Relaxed structures: HgZnTe2

A uniaxial stress strained HgZnTe2 along [0001]. Positive strain is tensile. The atoms and the rest of the lattice relaxed, so that the only stress is the imposed one.

HgZnTe2 (P3m1), +0.5% uniaxial strain along [0001], relaxed in PBEsol (VASP):
{"group": "P3m1", "cell": {"a": 4.429, "c": 7.362}, "sites": [["Hg", "1c", "2/3", "1/3", 0.5079], ["Te", "1b", "1/3", "2/3", 0.3563], ["Te", "1c", "2/3", "1/3", 0.8882], ["Zn", "1b", "1/3", "2/3", 0.9976]]}

HgZnTe2 (P3m1), +1% uniaxial strain along [0001], relaxed in PBEsol (VASP):
{"group": "P3m1", "cell": {"a": 4.423, "c": 7.399}, "sites": [["Hg", "1c", "2/3", "1/3", 0.5086], ["Te", "1b", "1/3", "2/3", 0.3558], ["Te", "1c", "2/3", "1/3", 0.8875], ["Zn", "1b", "1/3", "2/3", 0.9981]]}

HgZnTe2 (P3m1), +1.5% uniaxial strain along [0001], relaxed in PBEsol (VASP):
{"group": "P3m1", "cell": {"a": 4.417, "c": 7.436}, "sites": [["Hg", "1c", "2/3", "1/3", 0.5092], ["Te", "1b", "1/3", "2/3", 0.3553], ["Te", "1c", "2/3", "1/3", 0.8869], ["Zn", "1b", "1/3", "2/3", 0.9986]]}

HgZnTe2 (P3m1), +1.5% uniaxial strain along [0001], other dimensions held, relaxed in PBEsol (VASP):
{"group": "P3m1", "cell": {"a": 4.435, "c": 7.436}, "sites": [["Hg", "1c", "2/3", "1/3", 0.5085], ["Te", "1b", "1/3", "2/3", 0.3559], ["Te", "1c", "2/3", "1/3", 0.8872], ["Zn", "1b", "1/3", "2/3", 0.9985]]}
